Relaxed structures: Zn7S5Te2

In Zn7S5Te2, one S atom in 10 (site 3 of 5) was replaced by P, As or Sb. All runs used one cell of 28 atoms, in which the atoms and the lattice relaxed.

Zn7S5Te2 (P1), relaxed in r2SCAN:
28
Lattice="-0.0002 -7.9312 0.0003 -8.5652 1.9826 -0.0149 3.591 3.966 -9.0104" pbc="T T T"
S -0.545 -1.982 -8.186
S -0.545 1.983 -8.186
Zn -1.829 0 -7.994
Zn -1.828 3.966 -7.994
Te 2.595 -3.965 -6.767
Te 2.595 0 -6.767
Zn 0.995 -1.983 -6.397
Zn 0.995 1.983 -6.397
Te -2.597 -3.966 -5.482
Te -2.597 0 -5.483
Zn -4.145 -1.983 -4.941
Zn -4.145 1.983 -4.941
S 0.513 -1.983 -4.072
S 0.514 1.983 -4.072
Zn -0.719 -3.966 -3.689
Zn -0.719 0 -3.689
S -4.941 -1.983 -2.773
S -4.941 1.983 -2.773
Zn -6.233 -3.966 -2.593
Zn -6.233 0 -2.593
S -1.793 -3.965 -1.604
S -1.793 0 -1.604
Zn -3.079 -5.948 -1.288
Zn -3.079 -1.983 -1.288
S -7.231 -3.966 -0.464
S -7.231 0 -0.465
Zn 0.059 -3.966 -0.151
Zn 0.059 0 -0.151

Zn7S5Te2 (P1), relaxed in PBEsol:
28
Lattice="-0.0002 -7.8733 0.0005 -8.5085 1.9681 -0.0134 3.5688 3.9373 -8.9494" pbc="T T T"
S -0.542 -1.968 -8.129
S -0.542 1.969 -8.129
Zn -1.817 0.001 -7.944
Zn -1.817 3.937 -7.944
Te 2.581 -3.936 -6.72
Te 2.581 0.001 -6.721
Zn 0.983 -1.968 -6.352
Zn 0.983 1.969 -6.352
Te -2.576 -3.937 -5.449
Te -2.576 0 -5.449
Zn -4.117 -1.968 -4.902
Zn -4.117 1.968 -4.902
S 0.512 -1.968 -4.045
S 0.512 1.968 -4.046
Zn -0.712 -3.937 -3.663
Zn -0.712 0 -3.663
S -4.906 -1.968 -2.747
S -4.906 1.968 -2.747
Zn -6.189 -3.937 -2.576
Zn -6.188 0 -2.577
S -1.782 -3.937 -1.592
S -1.782 0 -1.592
Zn -3.055 -5.905 -1.276
Zn -3.054 -1.968 -1.276
S -7.187 -3.937 -0.463
S -7.187 0 -0.464
Zn 0.059 -3.937 -0.151
Zn 0.059 0 -0.151

P substituting for S (site 3 of 5) in Zn7S5Te2 (P1), 1 in 10, relaxed in r2SCAN:
28
Lattice="-0.0003 -7.7306 -0.0001 -8.7368 1.9325 0.0277 3.7078 3.8653 -9.0682" pbc="T T T"
S -0.466 -1.94 -8.201
S -0.484 1.941 -8.216
Zn -1.855 -0.005 -8.099
Zn -1.823 3.87 -8.065
Te 2.718 -3.887 -6.826
Te 2.706 0.018 -6.831
Zn 1.021 -1.941 -6.392
Zn 0.969 1.937 -6.398
Te -2.605 -3.862 -5.513
Te -2.574 0.002 -5.507
Zn -4.242 -1.912 -4.921
Zn -4.246 1.917 -4.925
S 0.546 -1.933 -4.082
S 0.54 1.932 -4.109
Zn -0.732 -3.875 -3.665
Zn -0.733 0.008 -3.652
S -5.015 -1.924 -2.779
S -5 1.925 -2.773
Zn -6.384 -3.868 -2.497
Zn -6.353 0.003 -2.548
S -1.834 -3.852 -1.602
S -1.824 -0.015 -1.589
Zn -3.134 -5.803 -1.275
Zn -3.159 -1.929 -1.287
P -7.358 -3.866 -0.432
S -7.37 0 -0.433
Zn -8.643 -1.986 -0.178
Zn -8.638 1.985 -0.171

P substituting for S (site 3 of 5) in Zn7S5Te2 (P1), 1 in 10, relaxed in PBEsol:
28
Lattice="-0.0005 -7.6656 0.0006 -8.6837 1.916 0.0287 3.6868 3.8336 -9.0088" pbc="T T T"
S -0.482 1.925 -8.163
S -0.462 -1.922 -8.146
Zn -1.841 -0.005 -8.045
Zn -1.816 3.84 -8.013
Te 2.707 -3.857 -6.784
Te 2.694 0.023 -6.789
Zn 0.956 1.922 -6.352
Zn 1.014 -1.924 -6.348
Te -2.582 -3.831 -5.479
Te -2.55 0.001 -5.477
Zn -4.214 -1.895 -4.886
Zn -4.218 1.898 -4.89
S 0.546 -1.916 -4.055
S 0.542 1.916 -4.078
Zn -0.726 -3.841 -3.638
Zn -0.728 0.009 -3.626
S -4.983 -1.909 -2.756
S -4.967 1.91 -2.748
Zn -6.34 -3.836 -2.486
Zn -6.314 0.004 -2.532
S -1.824 -3.819 -1.589
S -1.815 -0.015 -1.577
Zn -3.114 -5.754 -1.262
Zn -3.142 -1.912 -1.276
P -7.318 -3.834 -0.43
S -7.329 0 -0.432
Zn -8.597 -1.964 -0.175
Zn -8.593 1.962 -0.168

As substituting for S (site 3 of 5) in Zn7S5Te2 (P1), 1 in 10, relaxed in r2SCAN:
28
Lattice="-0.0004 -7.7657 0.0002 -8.7533 1.9411 0.0237 3.7107 3.8832 -9.085" pbc="T T T"
S -0.453 -1.962 -8.213
S -0.477 1.963 -8.233
Zn -1.8 -0.006 -8.072
Zn -1.829 3.89 -8.074
Te 2.72 -3.912 -6.819
Te 2.698 0.024 -6.825
Zn 1.037 -1.957 -6.401
Zn 0.969 1.951 -6.408
Te -2.611 -3.88 -5.525
Te -2.572 0.003 -5.508
Zn -4.229 -1.917 -4.943
Zn -4.238 1.923 -4.949
S 0.542 -1.943 -4.087
S 0.53 1.942 -4.123
Zn -0.735 -3.891 -3.674
Zn -0.732 0.007 -3.654
S -5.027 -1.923 -2.807
S -5.004 1.924 -2.796
Zn -6.372 -3.887 -2.568
Zn -6.369 0.005 -2.566
S -1.86 -3.863 -1.616
S -1.846 -0.021 -1.599
Zn -3.146 -5.831 -1.281
Zn -3.186 -1.936 -1.303
As -7.372 -3.882 -0.429
S -7.38 0 -0.438
Zn 0.036 -3.883 -0.187
Zn 0.045 0 -0.18

As substituting for S (site 3 of 5) in Zn7S5Te2 (P1), 1 in 10, relaxed in PBEsol:
28
Lattice="0 -7.6976 0.0003 -8.7028 1.9245 0.0256 3.6912 3.8491 -9.0284" pbc="T T T"
S -0.447 -1.945 -8.16
S -0.474 1.947 -8.183
Zn -1.784 -0.007 -8.02
Zn -1.822 3.857 -8.024
Te 2.711 -3.879 -6.778
Te 2.687 0.032 -6.784
Zn 1.032 -1.937 -6.358
Zn 0.954 1.94 -6.364
Te -2.587 -3.85 -5.492
Te -2.546 0.002 -5.479
Zn -4.201 -1.901 -4.909
Zn -4.213 1.901 -4.915
S 0.542 -1.924 -4.062
S 0.531 1.926 -4.093
Zn -0.729 -3.855 -3.648
Zn -0.727 0.008 -3.627
S -4.997 -1.908 -2.785
S -4.972 1.907 -2.772
Zn -6.33 -3.854 -2.558
Zn -6.332 0.005 -2.551
S -1.85 -3.828 -1.604
S -1.836 -0.022 -1.586
Zn -3.126 -5.78 -1.269
Zn -3.17 -1.919 -1.293
As -7.333 -3.85 -0.428
S -7.34 -0.001 -0.437
Zn 0.028 -3.844 -0.185
Zn 0.037 -0.01 -0.178

Sb substituting for S (site 3 of 5) in Zn7S5Te2 (P1), 1 in 10, relaxed in r2SCAN:
28
Lattice="0.0013 -7.8867 -0.0009 -8.7616 1.9731 -0.0005 3.6874 3.9417 -9.0954" pbc="T T T"
S -0.444 -2.02 -8.221
S -0.482 2.021 -8.248
Zn -1.858 3.952 -8.067
Zn -1.683 -0.01 -8.006
Te 2.704 -3.983 -6.788
Te 2.651 0.039 -6.8
Zn 1.064 -1.999 -6.408
Zn 0.962 1.999 -6.414
Te -2.627 -3.945 -5.537
Te -2.572 0.008 -5.502
Zn -4.179 -1.943 -4.997
Zn -4.208 1.949 -5.011
S 0.524 -1.974 -4.09
S 0.509 1.975 -4.123
Zn -0.747 -3.946 -3.694
Zn -0.733 0.004 -3.662
S -5.049 -1.938 -2.868
S -5.007 1.936 -2.847
Zn -6.314 -3.954 -2.72
Zn -6.389 0.008 -2.612
S -1.917 -3.907 -1.643
S -1.894 -0.039 -1.621
Zn -3.16 -5.924 -1.3
Zn -3.237 -1.965 -1.34
S -7.394 0 -0.459
Sb -7.395 -3.942 -0.417
Zn -0.083 -3.832 -0.162
Zn -0.069 -0.12 -0.152

Sb substituting for S (site 3 of 5) in Zn7S5Te2 (P1), 1 in 10, relaxed in PBEsol:
28
Lattice="0.0016 -7.8247 -0.0003 -8.7059 1.958 0.0005 3.6649 3.9113 -9.0325" pbc="T T T"
S -0.439 -2.006 -8.163
S -0.481 2.008 -8.193
Zn -1.667 -0.011 -7.956
Zn -1.851 3.923 -8.014
Te 2.636 0.045 -6.754
Te 2.694 -3.957 -6.741
Zn 1.059 -1.985 -6.363
Zn 0.942 1.987 -6.364
Te -2.603 -3.915 -5.498
Te -2.547 0.011 -5.471
Zn -4.147 -1.926 -4.958
Zn -4.183 1.933 -4.974
S 0.522 -1.957 -4.064
S 0.511 1.959 -4.086
Zn -0.737 -3.915 -3.665
Zn -0.727 0.005 -3.634
S -5.019 -1.923 -2.845
S -4.972 1.921 -2.821
Zn -6.267 -3.925 -2.7
Zn -6.348 0.009 -2.594
S -1.907 -3.875 -1.632
S -1.886 -0.039 -1.61
Zn -3.137 -5.878 -1.288
Zn -3.218 -1.949 -1.332
S -7.348 0 -0.458
Sb -7.356 -3.911 -0.411
Zn -0.086 -3.794 -0.163
Zn -0.073 -0.127 -0.154
